Computed properties of Ag2Zr2Zn (I4/mmm)

Ag2Zr2Zn was derived from Mg2Zr2Zn (I4/mmm) by replacing Mg by Ag.

Method
Our DFT code relaxed the cell in r2SCAN, with our DFT code's soft PAW datasets, plane waves to 500 eV, Gaussian smearing of 0.1 eV. A copy was also relaxed with PBEsol (our DFT code).

Computing times, on virtual CPUs of a shared AMD EPYC server
Method | k-points | One run
r2SCAN (our DFT code) | 12×12×12 | 74 s on 1 CPU
PBEsol (our DFT code) | 12×12×12 | 50 s on 1 CPU
r2SCAN+rVV10 (VASP) | 12×12×12 | not given
HSE06 (our DFT code) | 10×10×10 | 35 s on 12 CPUs
One run is the wall time to compute the 5-atom cell from scratch, at fixed geometry with those k-points, plus any analysis of its bands, orbitals and charges, which differs between methods.

The plasma energy is the unscreened one, from the bands' slopes on the Fermi surface, which was sampled on a fine grid of its own, and not on the k-mesh. It is not the plasmon's energy, which is shifted by transitions between bands. Among metals that have been measured, Drude fits to optical data mostly come within 10% of such values for simple and noble metals. They are up to about 40% lower for transition metals and their compounds, and lower still for strongly correlated ones. The mean over directions is a root mean square. The product ρλ of resistivity and mean free path follows from the Fermi surface alone, which was sampled on a fine grid of its own, and not on the k-mesh. It assumes one mean free path λ for all electrons, and gives neither ρ nor λ by itself. The smaller it is, the less resistivity a thin film's or wire's surfaces add. As a guide to real films it is rough: among metals that have been measured, fits to resistivity against thickness match it for some, and are larger for most, at times tenfold. The mean over directions is a harmonic one.

Structure
{"space_group": "I4/mmm (No. 139)", "abc_angstrom": [3.05, 3.05, 20.082], "angles": [90, 90, 90], "sites": [["Ag", "4e", 0, 0, 0.2025], ["Zn", "2a", 0, 0, 0], ["Zr", "4e", 0, 0, 0.4053]]}

Properties
Property | r2SCAN | PBEsol
Formation energy (eV/atom) | −0.118 | −0.143
Volume per atom (Å³) | 18.69 | 18.03
Drude plasma energy (mean over directions), in eV | 4.51 | 4.88
Resistivity times mean free path, ρλ (mean over directions), in 10⁻¹⁶ Ω m² | 11.4 | 9.5

It has no band gap in r2SCAN, and the states at the Fermi level are mainly Zr d. It has none in HSE06 either.

Stability
At 0 K, PBEsol in the program VASP finds no imaginary vibration at the zone centre.